Crystal record: Ag2SbAlSe4 (I-4)

This crystal was built from Ag2SbAlTe4 (I-4) by replacing Te by Se.

How was it computed?
We optimised the atoms and lattice with plane-wave r2SCAN in our DFT code, keeping the symmetry. For comparison we relaxed it with the hybrid HSE06 (our DFT code) and PBEsol (our DFT code).

Computing times, on virtual CPUs of a shared AMD EPYC server
Method | k-points | One run
r2SCAN (our DFT code) | 6×6×6 | 78 s on 1 CPU
PBEsol (our DFT code) | 6×6×6 | 66 s on 1 CPU
r2SCAN+D3(BJ)-ATM (our DFT code) | 6×6×6 | 53 s on 1 CPU
DD-PBE0 (VASP) | 3×3×3 | not given
HSE06 (our DFT code) | 3×3×3 | 94 s on 1 CPU
One run is the wall time to compute the 8-atom cell from scratch, at fixed geometry with those k-points, plus any analysis of its bands, orbitals and charges, which differs between methods. One run of DD-PBE0 (VASP) leaves out the run for its permittivity. Semilocal runs correct the energies, forces and stresses of HSE06 (our DFT code) for a coarse k-mesh, and a single run's time leaves them out.

A machine-learned potential finds that this structure, once disturbed, distorts and gains at least 7 meV per atom. Spin-orbit coupling is left out of the properties listed below, though the crystal holds Sb. The HSE06 k-mesh is coarse, which can put its gap about 0.05 eV off.

Where are the atoms?
The crystal is tetragonal, I-4 (No. 82), with a = 6.103 Å, c = 11.922 Å. Its sites are Al 2b (0, 0, 1/2); Ag 2a (0, 0, 0), 2d (1/2, 0, 1/4); Sb 2c (0, 1/2, 1/4); Se 8g (0.279, 0.260, 0.1124).

What is known of its stability?
At 0 K, r2SCAN finds a vibration that is very soft or unstable, though BEEF-vdW in the program VASP finds no imaginary vibration at the zone centre.

What does the calculation predict?
Band gap (eV): r2SCAN gives 1.16, HSE06 gives 1.54, PBEsol gives 0.87
Formation energy (eV/atom): r2SCAN gives −0.382, HSE06 gives −0.403, PBEsol gives −0.270
Volume per atom (Å³): r2SCAN gives 27.75, HSE06 gives 27.98, PBEsol gives 26.91
Harmonic-mean electron mass (m_e): r2SCAN gives 0.711, HSE06 gives 0.692, PBEsol gives 0.638
Harmonic-mean hole mass (m_e): r2SCAN gives 0.58, HSE06 gives 0.61, PBEsol gives 0.53
Mean electronic permittivity: r2SCAN gives 8.42

In r2SCAN the gap is indirect; the valence edge is mainly Se p. Local-orbital PBEsol+D3(BJ) in the program SIESTA disagrees on the formation energy, giving −0.144 eV/atom.